Relaxed structures: In3PSb2

Films of In3PSb2 with (11-20) faces were cut to different thicknesses. Each has the bulk's composition, and bare surfaces. Indices refer to the conventional cell of the ordered crystal (P-3m1). The in-plane lattice was held at the bulk's, and all atoms relaxed.

The (11-20) surface of In3PSb2 (P-3m1), 4.0 Å film, relaxed in PBEsol:
12
Lattice="10.8047 0 0 0 6.9371 0 0 0 15.0086" pbc="T T F"
Sb 9.548 1.237 5.702
Sb 1.257 5.7 5.702
In 7.006 1.466 6.697
In 3.799 5.471 6.697
In 0 3.469 7.009
P 5.402 3.469 6.956
In 0 0 8
P 5.402 0 8.053
In 3.799 2.003 8.312
In 7.006 4.934 8.312
Sb 1.257 2.232 9.307
Sb 9.548 4.705 9.307

The (11-20) surface of In3PSb2 (P-3m1), 6.0 Å film, relaxed in PBEsol:
18
Lattice="10.8047 0 0 0 6.9371 0 0 0 17.0172" pbc="T T F"
In 0 3.469 5.859
P 5.402 3.469 6.443
In 3.695 1.335 6.809
In 7.109 5.602 6.809
Sb 8.793 1.326 6.929
Sb 2.011 5.611 6.929
In 0 0 8.509
P 5.402 0 8.509
In 6.537 2.381 8.509
Sb 1.563 2.742 8.509
Sb 9.241 4.195 8.509
In 4.267 4.556 8.509
Sb 8.793 1.326 10.088
Sb 2.011 5.611 10.088
In 3.695 1.335 10.208
In 7.109 5.602 10.208
P 5.402 3.469 10.575
In 0 3.469 11.158

The (11-20) surface of In3PSb2 (P-3m1), 8.0 Å film, relaxed in PBEsol:
24
Lattice="10.8047 0 0 0 6.9371 0 0 0 19.0258" pbc="T T F"
Sb 8.812 1.182 6.365
In 0 3.469 6.429
Sb 1.993 5.755 6.365
P 5.402 3.469 6.624
In 3.815 1.275 6.814
In 6.99 5.662 6.814
In 0 0 8.079
In 6.931 2.272 8.372
In 3.874 4.665 8.372
P 5.402 0 8.555
Sb 1.741 2.427 8.578
Sb 9.064 4.51 8.578
Sb 9.064 1.042 10.448
Sb 1.741 5.896 10.448
P 5.402 3.469 10.47
In 3.874 1.197 10.654
In 6.931 5.74 10.654
In 0 3.469 10.946
In 6.99 2.193 12.212
In 3.815 4.744 12.212
P 5.402 0 12.402
In 0 0 12.597
Sb 1.993 2.286 12.661
Sb 8.812 4.651 12.661
